Relaxed structures: Sn2Mo2SSe7

One point defect at a time was put into Sn2Mo2SSe7: Se vacancy (site 2 of 7); Mo vacancy (next to 6 Se). The perfect cell has 36 atoms. Its lattice was held, and the atoms relaxed.

Sn2Mo2SSe7 (P3m1), relaxed in rev-vdW-DF2 (VASP):
{"group": "P3m1", "cell": {"a": 3.471, "c": 26.013}, "sites": [["Mo", "1b", "1/3", "2/3", 0.3739], ["Mo", "1b", "1/3", "2/3", 0.8797], ["S", "1a", 0, 0, 0.9358], ["Se", "1a", 0, 0, 0.3116], ["Se", "1a", 0, 0, 0.4363], ["Se", "1a", 0, 0, 0.8166], ["Se", "1b", "1/3", "2/3", 0.0512], ["Se", "1b", "1/3", "2/3", 0.1933], ["Se", "1b", "1/3", "2/3", 0.5554], ["Se", "1b", "1/3", "2/3", 0.6976], ["Sn", "1a", 0, 0, 0.1221], ["Sn", "1a", 0, 0, 0.6264]]}

A neutral Se vacancy (site 2 of 7) in Sn2Mo2SSe7 (P3m1), 36-atom cell, relaxed in rev-vdW-DF2 (VASP):
{"group": "P31m", "cell": {"a": 6.011, "c": 26.013}, "sites": [["Mo", "3c", 0, 0.6065, 0.8811], ["Mo", "3c", 0, 0.6676, 0.3762], ["S", "1a", 0, 0, 0.8726], ["S", "2b", "1/3", "2/3", 0.9405], ["Se", "1a", 0, 0, 0.3134], ["Se", "1a", 0, 0, 0.439], ["Se", "2b", "1/3", "2/3", 0.3139], ["Se", "2b", "1/3", "2/3", 0.4384], ["Se", "2b", "1/3", "2/3", 0.8133], ["Se", "3c", 0, 0.6294, 0.5616], ["Se", "3c", 0, 0.6354, 0.191], ["Se", "3c", 0, 0.7001, 0.0463], ["Se", "3c", 0, 0.7027, 0.7066], ["Sn", "1a", 0, 0, 0.1327], ["Sn", "1a", 0, 0, 0.6179], ["Sn", "2b", "1/3", "2/3", 0.1126], ["Sn", "2b", "1/3", "2/3", 0.6411]]}
